TmMn2Al10 (Cmcm)

The starting structure is that of ErFe2Al10 (Cmcm), with Er replaced by Tm, and Fe replaced by Mn.

VASP relaxed the atoms and the lattice in PBE, with PBE PAW potentials (Al, Mn_pv, Tm_3), a 520 eV cutoff, Gaussian smearing of 0.1 eV and 4×4×3 k-points along the computed cell's own vectors. The spins are collinear and spin–orbit coupling is left out, so no moment has an orbital part. An atom's moment is the part within a sphere round it, so the atoms' moments needn't add up to the cell's. In a test, such moments on V to Ni lay typically 0.2 to 0.4 μB from measured ordered moments. In a test, a search of spin orders like the one below ended with antiparallel spins for three in four known antiferromagnets, and with parallel ones for seven in eight ferromagnets.

Computing times, on virtual CPUs of a shared Intel Xeon server
Method | k-points | Work | Runs | Total CPU time
PBE (VASP) | 4×4×3 | 1 cell of 26 atoms, relaxed | 4 | 1.9 h
A total includes any relaxation, mostly from another method's geometry, and further runs for band edges, spin states, other properties or references, whose cells and meshes can differ.

The 4f electrons of Tm are frozen in the core, as in Tm³⁺, so no computed moment includes theirs. By Hund's rules the free ion has 7 μB, from spin and orbit together, and a crystal's field can lower that. The PBE formation energy is against the pure elements, each relaxed by the same method, and has no fitted corrections. In a test on known compounds, such values lay typically 0.05 eV per atom from measured enthalpies, and over 0.18 in one case of ten. It doesn't show whether the crystal is stable against other compounds.

The crystal is orthorhombic (Cmcm). Its 26-atom cell in extended XYZ format, in Å:
26
Lattice="4.4881 -5.099 0 4.4881 5.099 0 0 0 9.0149" pbc="T T T"
Al 4.488 -1.29 4.9
Al 4.488 1.29 4.115
Al 4.488 1.29 0.392
Al 4.488 -1.29 8.622
Al 2.053 0 4.507
Al 6.923 0 4.507
Al 6.923 0 0
Al 2.053 0 0
Al 4.488 -3.528 0.864
Al 4.488 3.528 8.151
Al 4.488 3.528 5.371
Al 4.488 -3.528 3.644
Al 6.518 -1.424 6.761
Al 2.458 1.424 2.254
Al 2.458 -1.424 6.761
Al 6.518 1.424 2.254
Al 3.105 1.319 6.761
Al 5.871 -1.319 2.254
Al 5.871 1.319 6.761
Al 3.105 -1.319 2.254
Mn 2.244 2.55 4.507
Mn 2.244 2.55 0
Mn 2.244 -2.55 0
Mn 2.244 -2.55 4.507
Tm 4.488 -3.792 6.761
Tm 4.488 3.792 2.254

Spin moments in μB, without the 4f electrons of Tm, in the same order of atoms:
PBE: 0.00 0.00 0.00 0.00 −0.01 −0.01 −0.01 −0.01 −0.01 −0.01 −0.01 −0.01 −0.01 −0.01 −0.01 −0.01 0.00 0.00 0.00 0.00 0.98 0.98 0.98 0.98 −0.06 −0.06

Property | Method and value
Net spin moment of the 26-atom cell, without the 4f electrons of Tm | PBE gives 3.64 μB
Formation energy | PBE gives −0.288 eV/atom
Volume | PBE gives 15.87 Å³ per atom

In PBE the state given has parallel spins, and no gap or one of under 0.1 eV. Its spins started with sizes of 4 μB on Mn. The crystal was first relaxed from a start with parallel spins, and two other patterns of signs were then tried at that geometry. The first state is the one given. The nearest other had antiparallel spins that cancel, and lay 17 meV per atom of Mn above it. An order that wasn't tried may lie lower. The relaxation kept the symmetry of the atoms and their starting spins. Any distortions of under 0.02 Å were then averaged out.